Crystal record: Ti2HfVGe4Si4 (C222)

This crystal was derived from TiTaGe2Si2 (F222; itself made from TiSi2 by substitution) by replacing Ta by V, then replacing 50% of the V by Hf in an ordered pattern.

Method
Structure relaxed by PBEsol in the program Quantum ESPRESSO. Relaxed separately: the machine-learned potential PET-MAD-S 1.6, r2SCAN (VASP) and PBE (GPAW).

Computing times, on virtual CPUs of a shared server
Method | k-points | One run
PBEsol (Quantum ESPRESSO) | 6×5×5 | 3.6 min on 8 CPUs
PBE (GPAW) | 6×5×5 | not given
r2SCAN (VASP) | 6×5×5 | not given
PET-MAD-S 1.6 | n/a | under 1 s on 1 CPU
One run is the wall time to compute the 12-atom cell from scratch, at fixed geometry with those k-points, plus any analysis of its bands, orbitals and charges, which differs between methods.

The density of states is a broadened average over interpolated bands, and can be 20% or more from the value at the Fermi level itself.

Structure
data_Ti2HfVGe4Si4
_symmetry_space_group_name_H-M 'C222'
_symmetry_Int_Tables_number 21
_cell_length_a 8.376
_cell_length_b 8.671
_cell_length_c 4.882
_cell_angle_alpha 90
_cell_angle_beta 90
_cell_angle_gamma 90
loop_
_atom_site_label
_atom_site_fract_x
_atom_site_fract_y
_atom_site_fract_z
Si1 0.3407 0 0.5
Si2 0.1757 0 0
Ti1 0.25 0.25 0.7476
Ge1 0.0865 0.2569 0.2426
Hf1 0 0 0.5
V1 0 0.5 0

Properties
Formation energy (eV/atom): PBEsol gives −0.511, PET-MAD-S 1.6 gives −0.383, r2SCAN gives −0.368, PBE gives −0.405
Volume per atom (Å³): PBEsol gives 14.77, PET-MAD-S 1.6 gives 14.97, r2SCAN gives 15.03, PBE gives 15.33
Bulk modulus (GPa): PET-MAD-S 1.6 gives 129
Density of states within 0.4 eV of E_F (states/eV per atom): PBEsol gives 0.32, r2SCAN gives 0.30, PBE gives 0.34

It has no band gap in PBEsol.

Stability
At 0 K, PET-MAD-S 1.6 finds no imaginary vibration in a supercell of 24 atoms. Its PBEsol energy of mixing from TiVGe2Si2 and TiHfGe2Si2 in the F222 structure is −3 meV/atom.